Tetragonal CaY2InO from first principles

CaY2InO was derived from CaY2InN (P4/mmm) by replacing N by O.

Method
r2SCAN: meta-GGA DFT (our DFT code), gave the structure
HSE06: hybrid DFT (our DFT code), relaxed for itself

Computing times, on virtual CPUs of a shared AMD EPYC server
Method | k-points | One run
r2SCAN (our DFT code) | 8×8×8 | 34 s on 1 CPU
rSCAN (VASP) | 8×8×8 | not given
OFR2 (VASP) | 8×8×8 | not given
HSE06 (our DFT code) | 7×7×7 | 28 s on 4 CPUs
One run is the wall time to compute the 5-atom cell from scratch, at fixed geometry with those k-points, plus any analysis of its bands, orbitals and charges, which differs between methods.

The plasma energy is the unscreened one, from the bands' slopes on the Fermi surface, which was sampled on a fine grid of its own, and not on the k-mesh. It is not the plasmon's energy, which is shifted by transitions between bands. Among metals that have been measured, Drude fits to optical data mostly come within 10% of such values for simple and noble metals. They are up to about 40% lower for transition metals and their compounds, and lower still for strongly correlated ones. The mean over directions is a root mean square. The resistivity is only the part that phonons cause in a perfect, ordered crystal, by the Boltzmann equation with harmonic phonons and no thermal expansion. In tests, half of 74 compounds measured 1.1 to 2 times r2SCAN's value, or 1.2 to 2.1 times PBEsol's, in part from their defects. A quarter measured more, carbides often several times as much, and a few about a third less than was computed. Oxides are less sure: in IrO₂, both functionals give only about a quarter of a clean crystal's value. The mean over directions is the inverse of the mean conductivity, and is near a polycrystal's value. HSE06 tends to make a metal's bands too wide and its moments too large, so a GGA is often nearer to measurement.

Structure
The crystal is tetragonal (P4/mmm). Its primitive cell in extended XYZ format, in Å:
5
Lattice="4.7873 0 0 0 4.7873 0 0 0 4.7887" pbc="T T T"
O 0 0 2.394
Ca 0 0 0
Y 0 2.394 2.394
Y 2.394 0 2.394
In 2.394 2.394 0

Stability
At 0 K, r2SCAN finds no imaginary vibration in a supercell of 135 atoms, though the machine-learned potential SevenNet-0 finds it unstable, with imaginary vibration at the zone centre (down to 55i cm⁻¹).

Properties
Property | Method and value
Formation energy (eV/atom) | r2SCAN gives −1.601, HSE06 gives −1.493
Volume per atom (Å³) | r2SCAN gives 21.95, HSE06 gives 21.96
Resistivity from phonons at 300 K (mean over directions), in μΩ cm | r2SCAN gives 29.1
Drude plasma energy (mean over directions), in eV | r2SCAN gives 2.97

It has no band gap in r2SCAN, and the states at the Fermi level are mainly Y d. It has none in HSE06 either.